Hexagonal Ta6AsP5 from first principles

Ta6AsP5 was modelled from TaAs (I41md) by relaxing it anew from the NiAs type structure, then replacing 83.3% of the As by P in an ordered pattern.

The geometry is from PBEsol (VASP, 450 eV cutoff) under symmetry constraints. Values from the machine-learned potential PET-OMAD-S follow a separate relaxation.

Computing times, on virtual CPUs of a shared server
Method | k-points | One run
PBEsol (VASP) | 7×7×5 | 2.7 min on 1 CPU
PET-OMAD-S | n/a | under 1 s on 1 CPU
One run is the wall time to compute the 12-atom cell from scratch, at fixed geometry with those k-points, plus any analysis of its bands, orbitals and charges, which differs between methods.

The density of states is a broadened average over interpolated bands, and can be 20% or more from the value at the Fermi level itself. The formation energy's elemental references include orthorhombic P. The k-mesh alone can make changes of about 3% in the density of states, so its trend here is hardly resolved.

data_Ta6AsP5
_symmetry_space_group_name_H-M 'P-62m'
_symmetry_Int_Tables_number 189
_cell_length_a 5.673
_cell_length_b 5.673
_cell_length_c 6.746
_cell_angle_alpha 90
_cell_angle_beta 90
_cell_angle_gamma 120
loop_
_atom_site_label
_atom_site_fract_x
_atom_site_fract_y
_atom_site_fract_z
Ta1 0 0.6583 0.2539
P1 0 0.3284 0.5
P2 0.3333 0.6667 0
As1 0 0 0

Property | PBEsol | PET-OMAD-S
Formation energy (eV/atom) | −0.860 | −0.841
Volume per atom (Å³) | 15.67 | 15.68
Bulk modulus (GPa) | n/a | 193
Density of states within 0.4 eV of E_F (states/eV per atom) | 0.34 | n/a

It has no band gap in PBEsol, and the states at the Fermi level are mainly Ta d.

At 0 K, PET-OMAD-S finds no imaginary vibration at the zone centre. Its PBEsol energy of mixing from TaAs and TaP in the P63/mmc structure is +4 meV/atom.